Trigonal Pt3In5Al from first principles

The starting structure is that of PtIn2 (Fm-3m), with 1/6 of the In replaced by Al in one ordered arrangement.

The geometry is from PBEsol (VASP, 450 eV cutoff) under symmetry constraints. Values from the machine-learned potential MACE-MPA-0 follow a separate relaxation.

Computing times, on virtual CPUs of a shared server
Method | k-points | One run
PBEsol (VASP) | 8×8×3 | 2.2 min on 1 CPU
MACE-MPA-0 | n/a | under 1 s on 1 CPU
One run is the wall time to compute the 9-atom cell from scratch, at fixed geometry with those k-points, plus any analysis of its bands, orbitals and charges, which differs between methods.

The density of states is a broadened average over interpolated bands, and can be 20% or more from the value at the Fermi level itself. The k-mesh alone can make changes of about 3% in the density of states, so its trend here is hardly resolved.

Method | Formation energy (eV/atom) | Volume per atom (Å³) | Bulk modulus (GPa) | Density of states at E_F (states/eV per atom)
PBEsol | −0.514 | 20.88 | n/a | 0.38
MACE-MPA-0 | −0.526 | 21.89 | 85 | n/a

It has no band gap in PBEsol, and the states at the Fermi level are mainly Pt d and In p.

At 0 K, MACE-MPA-0 finds no imaginary vibration in a supercell of 36 atoms.

data_Pt3In5Al
_symmetry_space_group_name_H-M 'P3m1'
_symmetry_Int_Tables_number 156
_cell_length_a 4.415
_cell_length_b 4.415
_cell_length_c 11.13
_cell_angle_alpha 90
_cell_angle_beta 90
_cell_angle_gamma 120
loop_
_atom_site_label
_atom_site_fract_x
_atom_site_fract_y
_atom_site_fract_z
Al1 0.6667 0.3333 0.9151
In1 0 0 0.7551
In2 0.3333 0.6667 0.5825
In3 0.6667 0.3333 0.4233
In4 0 0 0.2425
In5 0.3333 0.6667 0.0792
Pt1 0 0 0.9918
Pt2 0.6667 0.3333 0.6786
Pt3 0.3333 0.6667 0.3319